Relaxed structures: Ga7Te10

In Ga7Te10, one Ga atom in 14 (site 1 of 3) was replaced by Na, Zr or Rh. All runs used one cell of 34 atoms, in which the atoms and the lattice relaxed.

Na substituting for Ga (site 1 of 3) in Ga7Te10 (R32), 1 in 14, relaxed in r2SCAN (VASP):
{"group": "R3", "cell": {"a": 14.727, "c": 18.072}, "sites": [["Ga", "3a", 0, 0, 0.8501], ["Ga", "9b", 0.0752, 0.3356, 0.5926], ["Ga", "9b", 0.0825, 0.1924, 0.2627], ["Ga", "9b", 0.0879, 0.3392, 0.0887], ["Ga", "9b", 0.2085, 0.451, 0.4034], ["Na", "3a", 0, 0, 0.045], ["Te", "3a", 0, 0, 0.3246], ["Te", "3a", 0, 0, 0.7005], ["Te", "9b", 0.0187, 0.181, 0.5037], ["Te", "9b", 0.033, 0.4583, 0.4021], ["Te", "9b", 0.0612, 0.8573, 0.1251], ["Te", "9b", 0.0809, 0.7456, 0.3263], ["Te", "9b", 0.133, 0.3725, 0.9432], ["Te", "9b", 0.195, 0.7269, 0.5454]]}

Na substituting for Ga (site 1 of 3) in Ga7Te10 (R32), 1 in 14, relaxed in PBEsol (GPAW):
{"group": "R3", "cell": {"a": 14.319, "c": 17.723}, "sites": [["Ga", "3a", 0, 0, 0.8503], ["Ga", "9b", 0.002, 0.4123, 0.2608], ["Ga", "9b", 0.0868, 0.1926, 0.2616], ["Ga", "9b", 0.0932, 0.3418, 0.089], ["Ga", "9b", 0.212, 0.4489, 0.4076], ["Na", "3a", 0, 0, 0.0373], ["Te", "3a", 0, 0, 0.3306], ["Te", "3a", 0, 0, 0.6981], ["Te", "9b", 0.0248, 0.1752, 0.5008], ["Te", "9b", 0.033, 0.4594, 0.4075], ["Te", "9b", 0.0504, 0.8461, 0.1231], ["Te", "9b", 0.0768, 0.734, 0.3204], ["Te", "9b", 0.1338, 0.3721, 0.94], ["Te", "9b", 0.184, 0.7177, 0.5504]]}

Zr substituting for Ga (site 1 of 3) in Ga7Te10 (R32), 1 in 14, spin-polarized, relaxed in r2SCAN (VASP):
{"group": "R3", "cell": {"a": 14.751, "c": 18.014}, "sites": [["Ga", "3a", 0, 0, 0.9549], ["Ga", "9b", 0.0767, 0.341, 0.0782], ["Ga", "9b", 0.0872, 0.3387, 0.5833], ["Ga", "9b", 0.092, 0.2141, 0.262], ["Ga", "9b", 0.1882, 0.0757, 0.735], ["Te", "3a", 0, 0, 0.2882], ["Te", "3a", 0, 0, 0.671], ["Te", "9b", 0.0064, 0.1752, 0.5], ["Te", "9b", 0.0336, 0.4642, 0.3944], ["Te", "9b", 0.0661, 0.8503, 0.1214], ["Te", "9b", 0.0849, 0.7458, 0.3386], ["Te", "9b", 0.1274, 0.3695, 0.9349], ["Te", "9b", 0.1841, 0.1278, 0.8761], ["Zr", "3a", 0, 0, 0.1144]]}

Zr substituting for Ga (site 1 of 3) in Ga7Te10 (R32), 1 in 14, spin-polarized, relaxed in PBEsol (GPAW):
{"group": "R3", "cell": {"a": 14.38, "c": 17.606}, "sites": [["Ga", "3a", 0, 0, 0.9648], ["Ga", "9b", 0.08, 0.3438, 0.0765], ["Ga", "9b", 0.0907, 0.3362, 0.5827], ["Ga", "9b", 0.0956, 0.2153, 0.2578], ["Ga", "9b", 0.188, 0.0794, 0.7355], ["Te", "3a", 0, 0, 0.2995], ["Te", "3a", 0, 0, 0.6644], ["Te", "9b", 0.0012, 0.1641, 0.5015], ["Te", "9b", 0.034, 0.4669, 0.3975], ["Te", "9b", 0.0565, 0.8425, 0.1147], ["Te", "9b", 0.0748, 0.74, 0.3407], ["Te", "9b", 0.128, 0.3683, 0.9287], ["Te", "9b", 0.1824, 0.1357, 0.8785], ["Zr", "3a", 0, 0, 0.1288]]}
